Relaxed structures: CaLa2O4

One point defect at a time was put into CaLa2O4: O vacancy; Ca vacancy; La vacancy. The perfect cell has 28 atoms. Its lattice was held, and the atoms relaxed.

A neutral O vacancy in CaLa2O4 (Fd-3m), 28-atom cell, relaxed in PBEsol:
27
Lattice="5.0331 0 5.0331 5.0331 0 -5.0331 0 10.0662 0" pbc="T T T"
O 3.922 1.163 -3.836
La 3.779 8.82 -3.728
O 3.669 8.708 -1.364
O 6.453 1.378 -1.304
La 6.272 3.769 -1.265
La 3.73 6.238 -1.303
La 1.305 8.82 -1.254
O 3.856 3.842 -1.177
O 6.121 6.151 -1.189
O 1.197 1.163 -1.111
Ca 5.075 10.048 0.042
O 3.844 6.151 1.088
O 1.115 8.879 1.115
La 3.768 3.769 1.239
O 6.193 3.911 1.16
La 6.249 6.337 1.216
La 1.327 1.206 1.327
O 8.687 6.425 1.344
O 3.729 1.378 1.42
O 1.358 3.656 1.358
O 6.435 8.744 1.402
Ca 2.385 7.404 2.385
Ca 7.545 2.519 2.512
O 3.679 3.693 3.679
O 6.377 6.425 3.654
La 3.838 1.367 3.838
Ca 5.012 5.088 5.012

A neutral Ca vacancy in CaLa2O4 (Fd-3m), 28-atom cell, spin-polarized, relaxed in PBEsol:
27
Lattice="5.0331 0 5.0331 5.0331 0 -5.0331 0 10.0662 0" pbc="T T T"
Ca 5.021 5.071 -5.018
O 6.026 9.128 -3.999
La 6.265 1.291 -3.777
O 6.353 3.683 -3.671
O 3.678 6.393 -3.676
Ca 2.502 2.521 -2.5
O 6.361 1.349 -1.324
O 8.707 3.686 -1.323
La 3.768 6.272 -1.26
O 1.343 6.379 -1.333
O 3.667 8.725 -1.334
O 1.164 1.195 -1.159
La 8.819 1.298 -1.235
La 6.253 3.731 -1.217
O 3.84 3.844 -1.155
La 1.247 8.83 -1.246
O 6.053 5.961 -1.006
O 9.028 9.135 -1.006
Ca 5.01 10.037 0.019
O 4.01 5.991 1.025
O 8.879 1.207 1.186
O 6.184 3.837 1.195
La 3.76 3.765 1.263
La 6.295 6.259 1.281
La 8.772 8.855 1.28
O 3.676 1.366 1.355
O 6.356 8.719 1.364

A neutral La vacancy in CaLa2O4 (Fd-3m), 28-atom cell, spin-polarized, relaxed in PBEsol:
27
Lattice="5.0331 0 5.0331 5.0331 0 -5.0331 0 10.0662 0" pbc="T T T"
O 3.673 6.417 -3.627
La 3.987 8.941 -3.568
La 6.078 3.637 -1.477
O 8.559 3.687 -1.415
O 3.706 3.859 -1.228
O 6.137 6.161 -1.163
La 3.73 6.289 -1.22
O 3.738 8.719 -1.196
La 1.302 8.883 -1.153
La 8.691 1.256 -1.148
O 6.382 1.375 -1.09
O 8.958 8.891 -1.016
Ca 5.235 9.982 0.158
O 6.078 3.947 0.988
O 8.633 1.137 1.161
La 3.663 3.695 1.208
O 3.925 6.122 1.172
La 6.343 6.289 1.2
O 1.196 8.47 1.157
O 1.353 4.108 1.314
O 6.555 8.631 1.466
O 4.255 1.392 1.554
Ca 7.385 2.597 2.308
Ca 2.575 7.397 2.575
O 5.989 1.12 3.288
O 6.371 6.456 3.618
Ca 4.968 5.181 4.968
